Crystal record: Co2PtGa3 (P4/mmm)

This crystal was modelled from Ru2PtGa3 (P4/mmm) by replacing Ru by Co.

How was it computed?
Structure relaxed by PBEsol in the program GPAW. Relaxed separately: r2SCAN (VASP).

Computing times, on virtual CPUs of a shared Intel Xeon server
Method | k-points | One run
PBEsol (GPAW) | 12×12×4 | 2.4 min on 2 CPUs
r2SCAN (VASP) | 12×12×4 | not given
RPA@r2SCAN (VASP) | n/a | not given
PBEsol+DMFT (w2dynamics) | 18×18×6 | not given
One run is the wall time to compute the 6-atom cell from scratch, at fixed geometry with those k-points, plus any analysis of its bands, orbitals and charges, which differs between methods. The RPA's time for a cell covers about twenty starts of its program, on the primitive cell and several k-meshes, which count as one run. DMFT's k-points and times are for primitive cells, which can have fewer atoms, and one run covers its bands and all the iterations of its loop.

The properties listed below are for a state with no moment on Co. The density of states is a broadened average over interpolated bands, and can be 20% or more from the value at the Fermi level itself.

Where are the atoms?
The crystal is tetragonal (P4/mmm). Its primitive cell in POSCAR format:
Co2PtGa3
1.0
2.7806 0 0
0 2.7806 0
0 0 9.8214
Ga Co Pt
3 2 1
Direct
0.5 0.5 0.5
0.5 0.5 0.1916
0.5 0.5 0.8084
0 0 0.3455
0 0 0.6545
0 0 0

What does the calculation predict?
Property | PBEsol | r2SCAN
Formation energy (eV/atom) | −0.389 | −0.296
Volume per atom (Å³) | 12.66 | 12.61
Density of states at E_F (states/eV per atom) | 0.35 | 0.30

It has no band gap in PBEsol, and the states at the Fermi level are mainly Co d. The machine-learned potential SevenNet-0 has no result, as it relaxes the crystal to another structure. Dynamical mean-field theory (PBEsol+DMFT in w2dynamics; U = 7.3 eV and J = 0.88 eV on Co d) describes the paramagnet at 600 K. Such results depend on U and J. The paramagnet is a Fermi liquid. It has a mass enhancement of 1.3 and no large unscreened d moment.

What is known of its stability?
The RPA's numerical error is about 5 meV per atom in a crystal with a clear gap and 15 in one without, or at times three times that, so it doesn't resolve smaller differences. Its formation energies count from magnetic elements whose own energies can be 0.1 to 0.2 eV per atom off. In RPA@r2SCAN (VASP), at the PBEsol geometry and so with some strain energy, this crystal's formation energy from the elements is −0.338 eV/atom.